Computed properties of Sc3Zn2CdGa3O12 (Cm)

This crystal was built from ScCdGaO4 (R3m; itself made from InGaZnO4 by substitution) by replacing 66.7% of the Cd by Zn in an ordered pattern.

Method
The geometry is from PBEsol (VASP, 520 eV cutoff) under symmetry constraints. Single-point runs followed with the hybrid HSEsol (VASP). Values from the machine-learned potential SevenNet-0 follow a separate relaxation.

Computing times, on virtual CPUs of a shared server
Method | k-points | One run
PBEsol (VASP) | 4×4×2 | 4.3 min on 2 CPUs
HSEsol (VASP) | 2×2×1 | 9.5 min on 2 CPUs
SevenNet-0 | n/a | under 1 s on 1 CPU
One run is the wall time to compute the 21-atom cell from scratch, at fixed geometry with those k-points, plus any analysis of its bands, orbitals and charges, which differs between methods.

Properties
Property | Method and value
Band gap (eV) | PBEsol gives 2.16, HSEsol gives 3.84
Formation energy (eV/atom) | PBEsol gives −2.378, SevenNet-0 gives −2.323
Volume per atom (Å³) | PBEsol gives 11.58, SevenNet-0 gives 12.02
Bulk modulus (GPa) | SevenNet-0 gives 153
Harmonic-mean electron mass (m_e) | PBEsol gives 0.332

In PBEsol the gap is direct in this ordered cell; the valence edge is mainly O p.

Stability
At 0 K, SevenNet-0 finds no imaginary vibration at the zone centre. Its PBEsol energy of mixing from ScCdGaO4 and ScZnGaO4 in the R3m structure is −6 meV/atom.

Structure
Monoclinic, Cm (No. 8), with a = 5.721 Å, b = 9.904 Å, c = 8.793 Å, β = 102.6°
O 2a (0.690, 0, 0.092), 4b (0.205, 0.170, 0.103), 4b (0.299, 0.340, 0.872), 2a (0.274, 0, 0.871), 2a (0.876, 0, 0.626), 4b (0.390, 0.166, 0.668), 4b (0.122, 0.315, 0.420), 2a (0.174, 0, 0.416)
Sc 2a (0.000, 0, 0.996), 4b (0.491, 0.166, 0.972)
Ga 4b (0.214, 0.332, 0.645), 2a (0.217, 0, 0.643)
Cd 2a (0.776, 0, 0.340)
Zn 4b (0.277, 0.168, 0.329)